Relaxed structures: HfO2

Films of HfO2 with (001) faces were cut to different thicknesses. Each has the bulk's composition, and bare surfaces. The in-plane lattice was held at the bulk's, and all atoms relaxed.

HfO2 (Pbca), relaxed in r2SCAN (VASP):
{"group": "Pbca", "cell": {"a": 5.138, "b": 5.269, "c": 10.099}, "sites": [["Hf", "8c", 0.0409, 0.6572, 0.862], ["O", "8c", 0.1719, 0.1641, 0.4672], ["O", "8c", 0.2473, 0.0878, 0.2238]]}

The (001) surface of HfO2 (Pbca), 5.0 Å film, relaxed in r2SCAN (VASP):
12
Lattice="5.1379 0 0 0 5.2693 0 0 0 17.367" pbc="T T F"
O 1.007 1.867 6.585
O 1.562 4.501 6.585
Hf 2.184 0.739 7.635
Hf 0.385 3.373 7.635
O 3.783 2.138 8.228
O 3.924 4.773 8.228
O 1.214 2.138 9.139
O 1.355 4.773 9.139
Hf 4.753 0.739 9.732
Hf 2.953 3.373 9.732
O 3.576 1.867 10.782
O 4.13 4.501 10.782

The (001) surface of HfO2 (Pbca), 10.1 Å film, relaxed in r2SCAN (VASP):
24
Lattice="5.1379 0 0 0 5.2693 0 0 0 22.4006" pbc="T T F"
O 1.025 1.948 6.553
O 1.543 4.583 6.553
Hf 2.21 0.808 7.607
Hf 0.359 3.442 7.607
O 3.807 2.194 8.339
O 3.9 4.829 8.339
O 1.232 2.186 9.056
O 1.337 4.82 9.056
Hf 4.876 0.831 9.802
Hf 2.831 3.466 9.802
O 3.409 1.745 10.839
O 4.298 4.38 10.839
O 0.84 0.889 11.562
O 1.729 3.524 11.562
Hf 2.307 1.803 12.598
Hf 0.262 4.438 12.598
O 3.801 0.449 13.345
O 3.906 3.084 13.345
O 1.238 0.441 14.062
O 1.331 3.075 14.062
Hf 4.779 1.827 14.794
Hf 2.928 4.462 14.794
O 3.594 0.687 15.848
O 4.112 3.321 15.848

The (001) surface of HfO2 (Pbca), 15.1 Å film, relaxed in r2SCAN (VASP):
36
Lattice="5.1379 0 0 0 5.2693 0 0 0 27.4342" pbc="T T F"
O 1.022 1.917 6.542
O 1.547 4.551 6.542
Hf 2.212 0.779 7.595
Hf 0.357 3.414 7.595
O 3.808 2.163 8.336
O 3.898 4.798 8.336
O 1.238 2.16 9.042
O 1.331 4.795 9.042
Hf 4.886 0.808 9.797
Hf 2.82 3.443 9.797
O 3.434 1.738 10.847
O 4.273 4.373 10.847
O 0.852 0.862 11.543
O 1.717 3.497 11.543
Hf 2.343 1.785 12.59
Hf 0.226 4.42 12.59
O 3.832 0.435 13.443
O 3.875 3.07 13.443
O 1.263 0.435 13.991
O 1.306 3.07 13.991
Hf 4.912 1.785 14.844
Hf 2.794 4.42 14.844
O 3.42 0.862 15.892
O 4.286 3.497 15.892
O 0.865 1.738 16.587
O 1.704 4.373 16.587
Hf 2.318 0.808 17.637
Hf 0.251 3.443 17.637
O 3.807 2.16 18.393
O 3.9 4.795 18.393
O 1.239 2.163 19.098
O 1.329 4.798 19.098
Hf 4.781 0.779 19.84
Hf 2.926 3.414 19.84
O 3.591 1.917 20.893
O 4.116 4.551 20.893
